Relaxed structures: Co2Ni3Al2

Films of Co2Ni3Al2 were cut with (001) or (110) faces. Each has the bulk's composition, and bare surfaces. Indices refer to the conventional cell of the ordered crystal (C2/m). The in-plane lattice was held at the bulk's, and all atoms relaxed.

The (001) surface of Co2Ni3Al2 (C2/m), 11.2 Å film, spin-polarized, relaxed in PBEsol:
14
Lattice="3.634 0 0 -1.817 3.8043 0 0 0 23.5586" pbc="T T F"
Co 1.817 1.081 6.724
Ni 1.817 3.479 7.377
Al 0 2.059 8.009
Ni 1.817 0.622 8.999
Al 1.817 3.038 9.843
Ni 0 1.555 10.571
Co 1.817 0.079 11.435
Co 1.817 2.297 12.124
Ni 0 0.821 12.988
Al 0 3.143 13.716
Ni 1.817 1.753 14.559
Al 0 0.317 15.55
Ni 0 2.701 16.182
Co 1.817 1.295 16.835

The (110) surface of Co2Ni3Al2 (C2/m), 9.8 Å film, spin-polarized, relaxed in PBEsol:
21
Lattice="5.7484 -0.0001 0 -0.7864 4.142 0 0 0 22.2718" pbc="T T F"
Ni 1.189 0.532 6.718
Al 3.439 1.408 6.916
Co -0.183 2.384 7.527
Ni 2.08 3.285 7.782
Co 5.131 0.092 8.226
Al 1.52 1.185 8.888
Ni 3.879 2.008 9.27
Ni 0.311 3.093 9.805
Al 2.65 3.891 10.122
Co 5.519 0.823 10.68
Ni 2.088 1.751 11.136
Co 4.405 2.679 11.591
Al 0.74 3.753 12.15
Ni 3.865 0.409 12.467
Ni 0.297 1.494 13.002
Al 2.656 2.317 13.384
Co 4.793 3.41 14.045
Ni 2.095 0.217 14.489
Co 4.359 1.118 14.745
Al 0.737 2.094 15.356
Ni 2.986 2.97 15.554
